MoCSi (I4mm)

MoCSi was built from MoGeSi (I4mm; itself made from MoSi2 by substitution) by replacing Ge by C.

VASP relaxed the cell in PBEsol, with PBE PAW potentials (C, Si, Mo_sv), a 520 eV cutoff, Gaussian smearing of 0.1 eV. A copy was also relaxed with the machine-learned potential PET-OMAD-S.

Computing times, on virtual CPUs of a shared server
Method | k-points | One run
PBEsol (VASP) | 12×12×12 | 32 s on 1 CPU
LAK (VASP) | 12×12×12 | 3.1 min on 1 CPU
PET-OMAD-S | n/a | under 1 s on 1 CPU
One run is the wall time to compute the 3-atom cell from scratch, at fixed geometry with those k-points, plus any analysis of its bands, orbitals and charges, which differs between methods.

The density of states is a broadened average over interpolated bands, and can be 20% or more from the value at the Fermi level itself. The formation energy's elemental references include diamond-cubic C. The Fermi velocity is from interpolated bands, which at times puts it 10 to 20% too low.

{"space_group": "I4mm (No. 107)", "abc_angstrom": [2.881, 2.881, 8.265], "angles": [90, 90, 90], "sites": [["Si", "2a", 0, 0, 0.3337], ["C", "2a", 0, 0, 0.6299], ["Mo", "2a", 0, 0, 0.0365]]}

Method | Formation energy (eV/atom) | Volume per atom (Å³) | Density of states at E_F (states/eV per atom) | Mean Fermi velocity (10⁵ m/s)
PBEsol | 0.318 | 11.43 | 0.41 | 4.7
PET-OMAD-S | 0.293 | 11.65 | n/a | n/a

It has no band gap in PBEsol, and the states at the Fermi level are mainly Mo d.

At 0 K, PET-OMAD-S finds it unstable against strain. In PBEsol it is unstable against its elements.